Relaxed structures: C34H28N4

Hydrostatic pressure was applied to C34H28N4. The atoms and the lattice relaxed at each pressure.

C34H28N4 (C2/m), at 6 GPa, relaxed in rVV10 (our DFT code):
{"group": "C2/m", "cell": {"a": 18.29, "b": 6.008, "c": 11.641, "beta": 127.0}, "sites": [["C", "4i", 0.0106, 0.5, 0.8893], ["C", "4i", 0.0453, 0, 0.2548], ["C", "4i", 0.0483, 0, 0.0458], ["C", "4i", 0.0483, 0, 0.834], ["C", "4i", 0.0759, 0.5, 0.1427], ["C", "4i", 0.0874, 0.5, 0.0329], ["C", "4i", 0.0959, 0, 0.1973], ["C", "4i", 0.098, 0, 0.9874], ["C", "4i", 0.1123, 0.5, 0.7427], ["C", "4i", 0.1546, 0.5, 0.6629], ["C", "4i", 0.1557, 0.5, 0.2871], ["C", "4i", 0.1787, 0.5, 0.0767], ["C", "4i", 0.1914, 0, 0.2859], ["C", "4i", 0.1939, 0, 0.0823], ["C", "4i", 0.2412, 0, 0.2311], ["C", "8j", 0.1233, 0.2922, 0.5676], ["H", "4i", 0.0173, 0.5, 0.8033], ["H", "4i", 0.0376, 0.5, 0.6644], ["H", "4i", 0.0833, 0, 0.3709], ["H", "4i", 0.0868, 0, 0.7905], ["H", "4i", 0.2265, 0, 0.4008], ["H", "4i", 0.2304, 0, 0.036], ["H", "8j", 0.0487, 0.2882, 0.488], ["H", "8j", 0.1327, 0.3512, 0.8103], ["H", "8j", 0.1444, 0.1429, 0.6337], ["H", "8j", 0.1534, 0.2859, 0.5101], ["N", "4i", 0.2251, 0.5, 0.4011], ["N", "4i", 0.244, 0, 0.8739]]}

C34H28N4 (C2/m), at 6 GPa, relaxed in BEEF-vdW (VASP):
{"group": "C2/m", "cell": {"a": 18.496, "b": 6.105, "c": 11.862, "beta": 127.24}, "sites": [["C", "4i", 0.0112, 0.5, 0.8924], ["C", "4i", 0.0444, 0, 0.2495], ["C", "4i", 0.0479, 0, 0.0456], ["C", "4i", 0.0482, 0, 0.8387], ["C", "4i", 0.0749, 0.5, 0.1408], ["C", "4i", 0.0867, 0.5, 0.034], ["C", "4i", 0.095, 0, 0.1944], ["C", "4i", 0.0974, 0, 0.9894], ["C", "4i", 0.1149, 0.5, 0.7432], ["C", "4i", 0.1529, 0.5, 0.2838], ["C", "4i", 0.1571, 0.5, 0.6655], ["C", "4i", 0.1767, 0.5, 0.0762], ["C", "4i", 0.1897, 0, 0.2826], ["C", "4i", 0.1925, 0, 0.0835], ["C", "4i", 0.2394, 0, 0.2298], ["C", "8j", 0.1257, 0.2951, 0.5719], ["H", "4i", 0.0184, 0.5, 0.8093], ["H", "4i", 0.0413, 0.5, 0.6663], ["H", "4i", 0.0812, 0, 0.3629], ["H", "4i", 0.086, 0, 0.7962], ["H", "4i", 0.224, 0, 0.3947], ["H", "4i", 0.2284, 0, 0.0386], ["H", "8j", 0.0521, 0.2922, 0.4942], ["H", "8j", 0.1349, 0.3548, 0.8093], ["H", "8j", 0.1461, 0.149, 0.6364], ["H", "8j", 0.1548, 0.2883, 0.5154], ["N", "4i", 0.2194, 0.5, 0.399], ["N", "4i", 0.2476, 0, 0.8799]]}

C34H28N4 (C2/m), at 6 GPa, relaxed in r2SCAN+D3(BJ)-ATM (our DFT code):
{"group": "C2/m", "cell": {"a": 18.261, "b": 5.999, "c": 11.62, "beta": 127.15}, "sites": [["C", "4i", 0.0105, 0.5, 0.8896], ["C", "4i", 0.046, 0, 0.2545], ["C", "4i", 0.0473, 0, 0.8338], ["C", "4i", 0.0481, 0, 0.0456], ["C", "4i", 0.0758, 0.5, 0.1424], ["C", "4i", 0.087, 0.5, 0.033], ["C", "4i", 0.0961, 0, 0.1968], ["C", "4i", 0.0974, 0, 0.987], ["C", "4i", 0.1134, 0.5, 0.7438], ["C", "4i", 0.1555, 0.5, 0.6645], ["C", "4i", 0.1556, 0.5, 0.2866], ["C", "4i", 0.1781, 0.5, 0.0768], ["C", "4i", 0.1914, 0, 0.285], ["C", "4i", 0.1931, 0, 0.0814], ["C", "4i", 0.2406, 0, 0.2299], ["C", "8j", 0.1242, 0.2936, 0.5693], ["H", "4i", 0.0173, 0.5, 0.8041], ["H", "4i", 0.039, 0.5, 0.6652], ["H", "4i", 0.0843, 0, 0.3704], ["H", "4i", 0.0854, 0, 0.7902], ["H", "4i", 0.2267, 0, 0.3996], ["H", "4i", 0.2292, 0, 0.035], ["H", "8j", 0.0498, 0.2893, 0.4906], ["H", "8j", 0.1337, 0.3521, 0.8112], ["H", "8j", 0.146, 0.1447, 0.6348], ["H", "8j", 0.1536, 0.2897, 0.5112], ["N", "4i", 0.2244, 0.5, 0.4006], ["N", "4i", 0.2452, 0, 0.8751]]}

C34H28N4 (C2/m), at 6 GPa, relaxed in HSE06+D3(BJ) (our DFT code):
{"group": "C2/m", "cell": {"a": 18.166, "b": 5.986, "c": 11.622, "beta": 127.02}, "sites": [["C", "4i", 0.0114, 0.5, 0.8909], ["C", "4i", 0.0446, 0, 0.2529], ["C", "4i", 0.0483, 0, 0.0459], ["C", "4i", 0.0486, 0, 0.8357], ["C", "4i", 0.0753, 0.5, 0.1418], ["C", "4i", 0.0873, 0.5, 0.0339], ["C", "4i", 0.0956, 0, 0.1962], ["C", "4i", 0.0981, 0, 0.9884], ["C", "4i", 0.1128, 0.5, 0.7428], ["C", "4i", 0.1548, 0.5, 0.2864], ["C", "4i", 0.1552, 0.5, 0.6639], ["C", "4i", 0.1789, 0.5, 0.0779], ["C", "4i", 0.1909, 0, 0.2847], ["C", "4i", 0.1938, 0, 0.0829], ["C", "4i", 0.2408, 0, 0.2306], ["C", "8j", 0.1242, 0.2935, 0.5696], ["H", "4i", 0.0189, 0.5, 0.8062], ["H", "4i", 0.0382, 0.5, 0.6647], ["H", "4i", 0.0824, 0, 0.3684], ["H", "4i", 0.0874, 0, 0.7929], ["H", "4i", 0.2259, 0, 0.399], ["H", "4i", 0.2306, 0, 0.0373], ["H", "8j", 0.0496, 0.2893, 0.4906], ["H", "8j", 0.1331, 0.3519, 0.8101], ["H", "8j", 0.1455, 0.1447, 0.6352], ["H", "8j", 0.1541, 0.2881, 0.5122], ["N", "4i", 0.2224, 0.5, 0.4007], ["N", "4i", 0.2447, 0, 0.8754]]}

C34H28N4 (C2/m), at 6 GPa, relaxed in LDA (SIESTA):
{"group": "C2/m", "cell": {"a": 18.158, "b": 5.801, "c": 11.419, "beta": 127.56}, "sites": [["C", "4i", 0.0091, 0.5, 0.8845], ["C", "4i", 0.0441, 0, 0.8245], ["C", "4i", 0.0488, 0, 0.0454], ["C", "4i", 0.0513, 0, 0.2645], ["C", "4i", 0.078, 0.5, 0.1461], ["C", "4i", 0.0879, 0.5, 0.0324], ["C", "4i", 0.0965, 0, 0.9821], ["C", "4i", 0.0993, 0, 0.201], ["C", "4i", 0.1109, 0.5, 0.7468], ["C", "4i", 0.151, 0.5, 0.6632], ["C", "4i", 0.1613, 0.5, 0.2932], ["C", "4i", 0.1807, 0.5, 0.0783], ["C", "4i", 0.194, 0, 0.0769], ["C", "4i", 0.1962, 0, 0.2896], ["C", "4i", 0.2442, 0, 0.2302], ["C", "8j", 0.12, 0.2885, 0.566], ["H", "4i", 0.0154, 0.5, 0.794], ["H", "4i", 0.0334, 0.5, 0.6649], ["H", "4i", 0.0828, 0, 0.7774], ["H", "4i", 0.0937, 0, 0.3869], ["H", "4i", 0.23, 0, 0.0257], ["H", "4i", 0.2344, 0, 0.4111], ["H", "8j", 0.0426, 0.2794, 0.482], ["H", "8j", 0.1329, 0.3421, 0.8178], ["H", "8j", 0.1442, 0.1316, 0.6362], ["H", "8j", 0.1511, 0.2864, 0.5064], ["N", "4i", 0.2353, 0.5, 0.4087], ["N", "4i", 0.2396, 0, 0.8683]]}
